Relaxed structures: Ag2Cu2Al

One point defect at a time was put into Ag2Cu2Al: Al-on-Cu antisite (13-fold site); Cu vacancy (8-fold site); Ag vacancy (next to 8 Ag and 5 Cu). The perfect cell has 25 atoms. Its lattice was held, and the atoms relaxed.

A neutral Al-on-Cu antisite (13-fold site) in Ag2Cu2Al (I4mm), 25-atom cell, relaxed in PBEsol (VASP):
{"group": "I4", "cell": {"a": 6.667, "c": 15.894}, "sites": [["Ag", "2a", 0, 0, 0.186], ["Ag", "2a", 0, 0, 0.8077], ["Ag", "8c", 0.1019, 0.3012, 0.3091], ["Ag", "8c", 0.1034, 0.3056, 0.6874], ["Al", "2a", 0, 0, 0.4116], ["Al", "2a", 0, 0, 0.5931], ["Al", "8c", 0.0985, 0.299, 0.9167], ["Cu", "2a", 0, 0, 0.0042], ["Cu", "8c", 0.0989, 0.2949, 0.5022], ["Cu", "8c", 0.1002, 0.3015, 0.0839]]}

A neutral Cu vacancy (8-fold site) in Ag2Cu2Al (I4mm), 25-atom cell, relaxed in PBEsol (VASP):
{"group": "I4", "cell": {"a": 6.667, "c": 15.894}, "sites": [["Ag", "2a", 0, 0, 0.6054], ["Ag", "2a", 0, 0, 0.9968], ["Ag", "8c", 0.0952, 0.3051, 0.4824], ["Ag", "8c", 0.1004, 0.3063, 0.1111], ["Al", "2a", 0, 0, 0.2155], ["Al", "8c", 0.1016, 0.283, 0.7204], ["Cu", "2a", 0, 0, 0.3838], ["Cu", "8c", 0.0839, 0.3073, 0.3046], ["Cu", "8c", 0.0959, 0.2635, 0.8803]]}

A neutral Ag vacancy (next to 8 Ag and 5 Cu) in Ag2Cu2Al (I4mm), 25-atom cell, relaxed in PBEsol (VASP):
{"group": "I4", "cell": {"a": 6.667, "c": 15.894}, "sites": [["Ag", "2a", 0, 0, 0.6106], ["Ag", "8c", 0.0861, 0.3004, 0.4849], ["Ag", "8c", 0.097, 0.2901, 0.1035], ["Al", "2a", 0, 0, 0.2203], ["Al", "8c", 0.1065, 0.3049, 0.7148], ["Cu", "2a", 0, 0, 0.3821], ["Cu", "2a", 0, 0, 0.7925], ["Cu", "8c", 0.0942, 0.3135, 0.3084], ["Cu", "8c", 0.0976, 0.2686, 0.8905]]}
